Relaxed structures: NiCu2

The outermost plane of Cu on both faces of a (010) film of NiCu2 was replaced by Al, Ag or Au. The film has 12 atoms in its cell. They relaxed, at the in-plane lattice that an earlier step gave it.

A (010) film of NiCu2, about 7 Å thick, relaxed in PBE (VASP):
12
Lattice="7.6106 0 0 0 2.532 0 0 0 18.3899" pbc="T T F"
Cu 2.515 1.266 6.53
Cu 5.096 1.266 6.53
Ni 0 1.266 6.574
Ni 3.805 0 8.239
Cu 1.252 0 8.311
Cu 6.359 0 8.311
Cu 2.553 1.266 10.079
Cu 5.057 1.266 10.079
Ni 0 1.266 10.151
Ni 3.805 0 11.816
Cu 1.291 0 11.86
Cu 6.32 0 11.86

A (010) film of NiCu2, about 7 Å thick, with Al for the outermost Cu, relaxed in PBE (VASP):
12
Lattice="7.6106 0 0 0 2.532 0 0 0 18.3304" pbc="T T F"
Ni 0 1.266 6.524
Al 2.359 1.266 6.457
Al 5.252 1.266 6.457
Ni 3.805 0 7.97
Cu 1.199 0 8.374
Cu 6.412 0 8.374
Cu 2.607 1.266 9.956
Cu 5.004 1.266 9.956
Ni 0 1.266 10.361
Ni 3.805 0 11.807
Al 1.446 0 11.874
Al 6.164 0 11.874

A (010) film of NiCu2, about 7 Å thick, with Ag for the outermost Cu, spin-polarized, relaxed in PBE (VASP):
12
Lattice="7.6106 0 0 0 2.532 0 0 0 18.3304" pbc="T T F"
Ag 2.461 1.266 6.148
Ag 5.149 1.266 6.148
Ni 0 1.266 6.588
Ni 3.805 0 8.191
Cu 1.257 0 8.301
Cu 6.354 0 8.301
Cu 2.548 1.266 10.029
Cu 5.062 1.266 10.029
Ni 0 1.266 10.14
Ni 3.805 0 11.742
Ag 1.344 0 12.183
Ag 6.267 0 12.183

A (010) film of NiCu2, about 7 Å thick, with Au for the outermost Cu, relaxed in PBE (VASP):
12
Lattice="7.6106 0 0 0 2.532 0 0 0 18.3304" pbc="T T F"
Au 2.442 1.266 6.168
Au 5.169 1.266 6.168
Ni 0 1.266 6.53
Ni 3.805 0 8.177
Cu 1.24 0 8.306
Cu 6.371 0 8.306
Cu 2.565 1.266 10.024
Cu 5.045 1.266 10.024
Ni 0 1.266 10.153
Ni 3.805 0 11.8
Au 1.363 0 12.162
Au 6.247 0 12.162
